Relaxed structures: V2O5

The crystal structure of V2O5 was changed from Pmmn to P-1 or C2/m. The composition was held, and the atoms and the lattice relaxed within each structure's symmetry.

V2O5 (P-1), relaxed in PBE+D3(BJ):
{"group": "P-1", "cell": {"a": 4.399, "b": 6.558, "c": 6.665, "alpha": 75.42, "beta": 89.7, "gamma": 89.02}, "sites": [["O", "2i", 0.0268, 0.2255, 0.7107], ["O", "2i", 0.0338, 0.3117, 0.1831], ["O", "2i", 0.4938, 0.0404, 0.2016], ["O", "2i", 0.496, 0.3841, 0.8865], ["O", "2i", 0.4979, 0.3104, 0.447], ["V", "2i", 0.3889, 0.2245, 0.7081], ["V", "2i", 0.3942, 0.3102, 0.1834]]}

V2O5 (C2/m), unstable to distortion according to a learned potential, relaxed in PBE+D3(BJ):
{"group": "C2/m", "cell": {"a": 11.093, "b": 2.879, "c": 5.211, "beta": 94.74}, "sites": [["O", "2c", 0, 0, 0.5], ["O", "4i", 0.1165, 0.5, 0.1603], ["O", "4i", 0.1915, 0.5, 0.6334], ["V", "4i", 0.1425, 0, 0.3616]]}
